Relaxed structures: TiNb2Cu

Films of TiNb2Cu with (110) faces were cut to different thicknesses. Each has the bulk's composition, and bare surfaces. The in-plane lattice was held at the bulk's, and all atoms relaxed.

TiNb2Cu (P4mm), relaxed in r2SCAN+rVV10:
{"group": "P4mm", "cell": {"a": 3.279, "c": 5.957}, "sites": [["Cu", "1b", 0.5, 0.5, 0.2431], ["Nb", "1a", 0, 0, 0.4935], ["Nb", "1b", 0.5, 0.5, 0.747], ["Ti", "1a", 0, 0, 0.0029]]}

The (110) surface of TiNb2Cu (P4mm), 4.6 Å film, relaxed in r2SCAN:
8
Lattice="5.9774 0 0 0 4.6518 0 0 0 15.3091" pbc="T T F"
Nb 2.964 2.326 6.525
Nb 1.529 0 6.606
Ti 0.041 2.326 6.574
Cu 4.512 0 6.658
Ti 0.041 0 8.735
Nb 1.529 2.326 8.703
Cu 4.512 2.326 8.651
Nb 2.964 0 8.784

The (110) surface of TiNb2Cu (P4mm), 4.6 Å film, relaxed in PBEsol:
8
Lattice="5.9106 0 0 0 4.6192 0 0 0 15.3091" pbc="T T F"
Nb 2.939 2.31 6.538
Nb 1.509 0 6.61
Cu 4.464 0 6.643
Ti 0.034 2.31 6.574
Ti 0.034 0 8.735
Nb 1.509 2.31 8.699
Cu 4.464 2.31 8.666
Nb 2.939 0 8.771

The (110) surface of TiNb2Cu (P4mm), 4.6 Å film, relaxed in r2SCAN+rVV10:
8
Lattice="5.9572 0 0 0 4.6377 0 0 0 15.3091" pbc="T T F"
Nb 2.959 2.319 6.519
Nb 1.524 0 6.606
Ti 0.036 2.319 6.571
Cu 4.496 0 6.66
Cu 4.496 2.319 8.649
Ti 0.036 0 8.738
Nb 1.524 2.319 8.703
Nb 2.959 0 8.79

The (110) surface of TiNb2Cu (P4mm), 6.9 Å film, relaxed in r2SCAN:
12
Lattice="5.9774 0 0 0 4.6518 0 0 0 17.6183" pbc="T T F"
Nb 1.508 0 6.513
Nb 2.967 2.326 6.531
Cu 4.529 0 6.61
Ti 0.007 2.326 6.642
Ti 0.021 0 8.809
Nb 3.052 0 8.809
Nb 1.538 2.326 8.809
Cu 4.508 2.326 8.809
Cu 4.529 0 11.009
Ti 0.007 2.326 10.976
Nb 1.508 0 11.105
Nb 2.967 2.326 11.087

The (110) surface of TiNb2Cu (P4mm), 6.9 Å film, relaxed in PBEsol:
12
Lattice="5.9106 0 0 0 4.6192 0 0 0 17.6183" pbc="T T F"
Nb 1.494 0 6.542
Nb 2.934 2.31 6.545
Cu 4.482 0 6.614
Ti 0.007 2.31 6.629
Ti 0.017 0 8.809
Nb 3.015 0 8.809
Nb 1.509 2.31 8.809
Cu 4.461 2.31 8.809
Cu 4.482 0 11.004
Ti 0.007 2.31 10.989
Nb 1.494 0 11.076
Nb 2.934 2.31 11.073

The (110) surface of TiNb2Cu (P4mm), 6.9 Å film, relaxed in r2SCAN+rVV10:
12
Lattice="5.9572 0 0 0 4.6377 0 0 0 17.6183" pbc="T T F"
Nb 1.501 0 6.512
Nb 2.962 2.319 6.53
Cu 4.513 0 6.613
Ti 0.003 2.319 6.644
Ti 0.02 0 8.809
Nb 3.046 0 8.809
Nb 1.533 2.319 8.809
Cu 4.493 2.319 8.809
Cu 4.513 0 11.005
Ti 0.003 2.319 10.974
Nb 1.501 0 11.106
Nb 2.962 2.319 11.089

The (110) surface of TiNb2Cu (P4mm), 9.2 Å film, relaxed in r2SCAN:
16
Lattice="5.9774 0 0 0 4.6518 0 0 0 19.9274" pbc="T T F"
Nb 1.496 0 6.525
Nb 2.947 2.326 6.528
Cu 4.53 0 6.569
Ti 5.963 2.326 6.639
Nb 3.053 0 8.746
Ti 0.013 0 8.81
Nb 1.542 2.326 8.814
Cu 4.527 2.326 8.887
Cu 4.527 0 11.041
Nb 1.542 0 11.113
Ti 0.013 2.326 11.117
Nb 3.053 2.326 11.182
Ti 5.963 0 13.288
Nb 2.947 0 13.399
Nb 1.496 2.326 13.402
Cu 4.53 2.326 13.359

The (110) surface of TiNb2Cu (P4mm), 9.2 Å film, relaxed in PBEsol:
16
Lattice="5.9106 0 0 0 4.6192 0 0 0 19.9274" pbc="T T F"
Nb 2.92 2.31 6.549
Nb 1.488 0 6.555
Cu 4.481 0 6.587
Ti 5.901 2.31 6.641
Ti 0.011 0 8.816
Nb 3.013 0 8.767
Nb 1.514 2.31 8.819
Cu 4.474 2.31 8.878
Cu 4.474 0 11.05
Nb 1.514 0 11.108
Ti 0.011 2.31 11.112
Nb 3.013 2.31 11.161
Ti 5.901 0 13.286
Cu 4.481 2.31 13.341
Nb 2.92 0 13.378
Nb 1.488 2.31 13.373

The (110) surface of TiNb2Cu (P4mm), 9.2 Å film, relaxed in r2SCAN+rVV10:
16
Lattice="5.9572 0 0 0 4.6377 0 0 0 19.9274" pbc="T T F"
Nb 1.491 0 6.527
Nb 2.943 2.319 6.529
Cu 4.513 0 6.578
Ti 5.94 2.319 6.641
Ti 0.011 0 8.814
Nb 3.045 0 8.754
Nb 1.535 2.319 8.815
Cu 4.511 2.319 8.885
Cu 4.511 0 11.042
Nb 1.535 0 11.112
Ti 0.011 2.319 11.113
Nb 3.045 2.319 11.173
Ti 5.94 0 13.286
Cu 4.513 2.319 13.35
Nb 2.943 0 13.399
Nb 1.491 2.319 13.4
